RbLa2TlSe4 (P-6m2)

RbLa2TlSe4 was modelled from RbY2TlSe4 (P-6m2) by replacing Y by La.

The geometry is from r2SCAN (our DFT code, 500 eV cutoff) under symmetry constraints. Single-point runs followed with the hybrid HSE06 (VASP). Values from PBEsol (our DFT code) follow a separate relaxation.

Computing times, on virtual CPUs of a shared AMD EPYC server
Method | k-points | One run
r2SCAN (our DFT code) | 7×7×2 | 60 s on 1 CPU
PBEsol (our DFT code) | 7×7×2 | 31 s on 1 CPU
revPBE0 (our DFT code) | 4×4×1 | 55 s on 1 CPU
HSE06 (VASP) | 4×4×1 | not given
One run is the wall time to compute the 8-atom cell from scratch, at fixed geometry with those k-points, plus any analysis of its bands, orbitals and charges, which differs between methods.

Spin-orbit coupling is left out of the properties listed below, though the crystal holds Tl.

Property | Method and value
Band gap (eV) | r2SCAN gives 2.36, HSE06 gives 2.67, PBEsol gives 1.86
Formation energy (eV/atom) | r2SCAN gives −1.877, PBEsol gives −1.584
Volume per atom (Å³) | r2SCAN gives 33.38, PBEsol gives 31.90
Mean static permittivity | r2SCAN gives 14.3, PBEsol gives 15.0
Bulk modulus (GPa) | PBEsol gives 37

In r2SCAN the gap is indirect; the valence edge is mainly Se p; the conduction edge is mainly La d. revPBE0 typically makes a semiconductor's gap 0.6 eV too wide. The hybrid revPBE0 in our DFT code disagrees on the band gap, giving 3.36 eV. TASK in the program GPAW has no result, as it didn't converge within the allowed steps. MS2 in the program GPAW has no result, as it didn't converge within the allowed steps.

At 0 K, r2SCAN finds no imaginary vibration at the zone centre.

data_RbLa2TlSe4
_symmetry_space_group_name_H-M 'P-6m2'
_symmetry_Int_Tables_number 187
_cell_length_a 4.432
_cell_length_b 4.432
_cell_length_c 15.701
_cell_angle_alpha 90
_cell_angle_beta 90
_cell_angle_gamma 120
loop_
_atom_site_label
_atom_site_fract_x
_atom_site_fract_y
_atom_site_fract_z
Se1 0.6667 0.3333 0.3585
Se2 0 0 0.1514
Rb1 0.6667 0.3333 0
La1 0.3333 0.6667 0.2552
Tl1 0 0 0.5